Relaxed structures: Cd4HgTe5

Films of Cd4HgTe5 with (010) faces were cut to different thicknesses. Each has the bulk's composition, and bare surfaces. Indices refer to the conventional cell of the ordered crystal (Cm). On the cubic axes of the simpler crystal in which Cd and Hg aren't told apart, (010) is of the type {110}. The in-plane lattice was held at the bulk's, and all atoms relaxed.

Cd4HgTe5 (Cm), relaxed in HSE06:
{"group": "Cm", "cell": {"a": 15.391, "b": 4.644, "c": 11.366, "beta": 119.53}, "sites": [["Cd", "2a", 0.0003, 0, 0.0001], ["Cd", "2a", 0.1002, 0.5, 0.4], ["Cd", "2a", 0.1999, 0, 0.8004], ["Cd", "2a", 0.3998, 0, 0.5999], ["Hg", "2a", 0.3, 0.5, 0.2], ["Te", "2a", 0.0999, 0.5, 0.1499], ["Te", "2a", 0.1999, 0, 0.5501], ["Te", "2a", 0.3001, 0.5, 0.9499], ["Te", "2a", 0.4001, 0, 0.3501], ["Te", "2a", 0.4998, 0.5, 0.7498]]}

The (010) surface of Cd4HgTe5 (Cm), 4.6 Å film, relaxed in HSE06:
20
Lattice="13.9147 -0.0025 0 -3.0854 10.9387 0 0 0 15.2984" pbc="T T F"
Te 5.974 2.814 6.244
Te -0.234 4.999 6.233
Te 1.328 9.376 6.243
Te 12.138 0.614 6.257
Te 7.516 7.199 6.262
Cd 4.099 1.018 7.271
Cd 11.82 3.192 7.286
Cd 5.647 5.387 7.281
Cd -0.541 7.576 7.276
Hg 7.17 9.771 7.297
Cd 7.959 2.106 8.022
Hg 1.755 4.303 8.001
Cd 9.514 6.486 8.027
Cd 3.32 8.663 8.013
Cd -2.853 10.857 8.017
Te 2.101 1.731 9.037
Te 3.638 6.085 9.041
Te 9.828 3.905 9.055
Te 11.389 8.282 9.054
Te 5.181 10.468 9.066

The (010) surface of Cd4HgTe5 (Cm), 4.6 Å film, relaxed in PBEsol:
20
Lattice="13.7606 0 0 -3.0493 10.8212 0 0 0 15.2984" pbc="T T F"
Te 12.004 0.616 6.245
Te 5.905 2.786 6.244
Te -0.234 4.95 6.221
Te 1.317 9.275 6.237
Te 7.43 7.117 6.256
Cd 4.058 1.003 7.288
Cd 11.692 3.163 7.294
Cd 5.587 5.328 7.303
Cd -0.533 7.496 7.285
Hg 7.093 9.668 7.307
Cd 7.872 2.085 8.014
Hg 1.737 4.257 7.992
Cd 9.413 6.413 8.01
Cd 3.287 8.574 8.004
Cd -2.818 10.739 7.996
Te 2.075 1.706 9.042
Te 9.722 3.864 9.062
Te 3.599 6.027 9.053
Te 11.261 8.196 9.054
Te 5.122 10.36 9.078

The (010) surface of Cd4HgTe5 (Cm), 4.6 Å film, relaxed in r2SCAN:
20
Lattice="13.9069 -0.0015 0 -3.0829 10.9338 0 0 0 15.2984" pbc="T T F"
Te 12.128 0.618 6.247
Te 5.967 2.814 6.244
Te -0.242 5.002 6.213
Te 1.328 9.373 6.24
Te 7.505 7.195 6.255
Cd 4.103 1.014 7.289
Cd 11.821 3.191 7.293
Cd 5.649 5.382 7.299
Cd -0.534 7.571 7.285
Hg 7.166 9.768 7.314
Cd 7.961 2.103 8.013
Hg 1.754 4.302 7.984
Cd 9.515 6.48 8.01
Cd 3.326 8.659 8.005
Cd -2.846 10.85 7.999
Te 2.093 1.728 9.043
Te 9.823 3.905 9.059
Te 3.633 6.086 9.052
Te 11.379 8.28 9.055
Te 5.17 10.468 9.085

The (010) surface of Cd4HgTe5 (Cm), 6.9 Å film, relaxed in HSE06:
30
Lattice="13.9147 -0.0025 0 -3.0854 10.9387 0 0 0 17.5968" pbc="T T F"
Te 12.376 0.543 6.309
Te 6.182 2.739 6.307
Te -0.015 4.931 6.28
Te 7.72 7.099 6.311
Te 1.548 9.307 6.308
Cd 4.107 1.014 6.963
Cd 11.835 3.186 6.951
Cd 5.637 5.378 6.97
Cd -0.526 7.586 6.95
Hg 7.245 9.742 6.982
Cd 13.689 0.099 8.798
Te 2.125 1.745 8.798
Cd 7.468 2.268 8.798
Te 9.858 3.888 8.798
Hg 1.174 4.513 8.798
Te 3.642 6.075 8.798
Cd 9.018 6.641 8.798
Te 11.402 8.266 8.798
Cd 2.851 8.838 8.798
Te 5.229 10.457 8.798
Cd 4.107 1.014 10.633
Cd 11.835 3.186 10.646
Cd 5.637 5.378 10.627
Cd -0.526 7.586 10.647
Hg 7.245 9.742 10.615
Te 12.376 0.543 11.287
Te 6.182 2.739 11.29
Te -0.015 4.931 11.317
Te 7.72 7.099 11.286
Te 1.548 9.307 11.289

The (010) surface of Cd4HgTe5 (Cm), 6.9 Å film, relaxed in PBEsol:
30
Lattice="13.7606 0 0 -3.0493 10.8212 0 0 0 17.5968" pbc="T T F"
Te 12.253 0.541 6.32
Te 6.124 2.704 6.316
Te -0.008 4.881 6.283
Te 7.646 7.014 6.321
Te 1.538 9.203 6.318
Cd 4.077 0.997 7.022
Cd 11.721 3.153 7.006
Cd 5.592 5.312 7.027
Cd -0.511 7.501 7.007
Hg 7.175 9.636 7.029
Cd 13.517 0.111 8.798
Te 2.082 1.737 8.798
Cd 7.363 2.252 8.798
Te 9.729 3.852 8.798
Hg 1.141 4.478 8.798
Te 3.585 6.02 8.798
Cd 8.897 6.574 8.798
Te 11.251 8.188 8.798
Cd 2.794 8.753 8.798
Te 5.146 10.354 8.798
Cd 4.077 0.997 10.575
Cd 11.721 3.153 10.591
Cd 5.592 5.312 10.57
Cd -0.511 7.501 10.59
Hg 7.175 9.636 10.567
Te 12.253 0.541 11.277
Te 6.124 2.704 11.281
Te -0.008 4.881 11.314
Te 7.646 7.014 11.275
Te 1.538 9.203 11.279

The (010) surface of Cd4HgTe5 (Cm), 6.9 Å film, relaxed in r2SCAN:
30
Lattice="13.9069 -0.0015 0 -3.0829 10.9338 0 0 0 17.5968" pbc="T T F"
Te 12.382 0.543 6.304
Te 6.181 2.736 6.301
Te -0.02 4.933 6.257
Te 7.719 7.086 6.306
Te 1.549 9.303 6.303
Cd 4.117 1.011 6.994
Cd 11.842 3.179 6.974
Cd 5.643 5.37 7
Cd -0.516 7.584 6.974
Hg 7.258 9.732 7.009
Cd 13.68 0.107 8.798
Te 2.116 1.759 8.798
Cd 7.45 2.272 8.798
Te 9.848 3.887 8.798
Hg 1.115 4.536 8.798
Te 3.625 6.072 8.798
Cd 8.998 6.639 8.798
Te 11.384 8.264 8.798
Cd 2.838 8.835 8.798
Te 5.213 10.458 8.798
Cd 4.117 1.011 10.603
Cd 11.842 3.179 10.623
Cd 5.643 5.37 10.597
Cd -0.516 7.584 10.623
Hg 7.258 9.732 10.588
Te 12.382 0.543 11.293
Te 6.181 2.736 11.296
Te -0.02 4.933 11.34
Te 7.719 7.086 11.291
Te 1.549 9.303 11.293

The (010) surface of Cd4HgTe5 (Cm), 9.2 Å film, relaxed in HSE06:
40
Lattice="13.9147 -0.0025 0 -3.0854 10.9387 0 0 0 19.8952" pbc="T T F"
Te 12.332 0.553 6.247
Te 6.161 2.744 6.237
Te -0.048 4.936 6.219
Te 7.706 7.126 6.246
Te 1.524 9.305 6.232
Cd 4.173 0.985 7.07
Cd 11.887 3.168 7.084
Cd 5.719 5.359 7.076
Cd -0.467 7.559 7.073
Hg 7.263 9.736 7.093
Hg 1.419 4.422 8.53
Cd 13.774 0.044 8.599
Cd 7.6 2.224 8.588
Cd 9.142 6.616 8.601
Cd 2.97 8.803 8.583
Te 2.187 1.688 8.89
Te 9.915 3.877 8.909
Te 3.735 6.063 8.893
Te 11.47 8.248 8.901
Te 5.289 10.435 8.915
Te 12.235 0.593 11.002
Te 6.055 2.78 10.994
Te -0.126 4.966 10.981
Te 7.602 7.156 11.005
Te 1.415 9.348 10.986
Cd 3.727 1.148 11.294
Cd 11.47 3.333 11.312
Cd 5.274 5.515 11.296
Cd -0.9 7.695 11.307
Hg 6.834 9.89 11.365
Cd 8.033 2.088 12.822
Hg 1.849 4.267 12.802
Cd 9.588 6.453 12.826
Cd 3.387 8.638 12.811
Cd -2.781 10.83 12.819
Te 2.291 1.658 13.649
Te 3.832 6.023 13.648
Te 10.024 3.834 13.663
Te 11.576 8.213 13.658
Te 5.367 10.404 13.676

The (010) surface of Cd4HgTe5 (Cm), 9.2 Å film, relaxed in PBEsol:
40
Lattice="13.7606 0 0 -3.0493 10.8212 0 0 0 19.8952" pbc="T T F"
Te -0.047 4.886 6.233
Te 12.205 0.555 6.266
Te 6.097 2.711 6.257
Te 7.628 7.041 6.264
Te 1.512 9.203 6.251
Cd 4.144 0.965 7.139
Cd 11.773 3.136 7.149
Cd 5.675 5.293 7.144
Cd -0.447 7.472 7.137
Hg 7.198 9.628 7.144
Hg 1.393 4.382 8.548
Cd 13.614 0.051 8.609
Cd 7.503 2.207 8.6
Cd 9.033 6.547 8.61
Cd 2.927 8.713 8.592
Te 2.155 1.671 8.917
Te 9.795 3.839 8.935
Te 3.689 6.007 8.918
Te 11.332 8.166 8.924
Te 5.219 10.329 8.936
Te 12.094 0.596 10.977
Te 5.977 2.755 10.971
Te -0.137 4.919 10.96
Te 7.51 7.081 10.978
Te 1.39 9.249 10.961
Cd 3.678 1.136 11.285
Cd 11.332 3.303 11.304
Cd 5.209 5.461 11.287
Cd -0.902 7.618 11.295
Hg 6.748 9.792 11.348
Cd 3.368 8.546 12.746
Cd 7.958 2.061 12.758
Hg 1.843 4.217 12.751
Cd 9.5 6.376 12.756
Cd -2.73 10.704 12.752
Te 2.272 1.63 13.631
Te 9.917 3.792 13.645
Te 3.801 5.966 13.629
Te 11.452 8.122 13.638
Te 5.309 10.297 13.662

The (010) surface of Cd4HgTe5 (Cm), 9.2 Å film, relaxed in r2SCAN:
40
Lattice="13.9069 -0.0015 0 -3.0829 10.9338 0 0 0 19.8952" pbc="T T F"
Te 12.33 0.557 6.24
Te 6.155 2.743 6.23
Te -0.058 4.939 6.198
Te 7.704 7.119 6.238
Te 1.523 9.3 6.226
Cd 4.187 0.977 7.103
Cd 11.897 3.163 7.114
Cd 5.734 5.351 7.108
Cd -0.451 7.55 7.103
Hg 7.274 9.726 7.124
Hg 1.409 4.425 8.513
Cd 13.76 0.047 8.596
Cd 7.587 2.227 8.583
Cd 9.131 6.615 8.596
Cd 2.961 8.803 8.58
Te 2.18 1.687 8.899
Te 9.903 3.877 8.914
Te 3.73 6.066 8.9
Te 11.457 8.247 8.907
Te 5.275 10.435 8.926
Te 12.225 0.598 10.995
Te 6.045 2.781 10.988
Te -0.137 4.969 10.969
Te 7.592 7.153 10.996
Te 1.408 9.345 10.981
Cd 3.719 1.149 11.299
Cd 11.455 3.335 11.315
Cd 5.265 5.515 11.299
Cd -0.908 7.694 11.312
Hg 6.821 9.892 11.383
Cd 8.043 2.083 12.792
Hg 1.862 4.26 12.771
Cd 9.599 6.443 12.792
Cd 3.403 8.63 12.781
Cd -2.761 10.819 12.788
Te 2.292 1.652 13.658
Te 10.018 3.833 13.67
Te 3.835 6.024 13.655
Te 11.567 8.209 13.665
Te 5.354 10.405 13.698
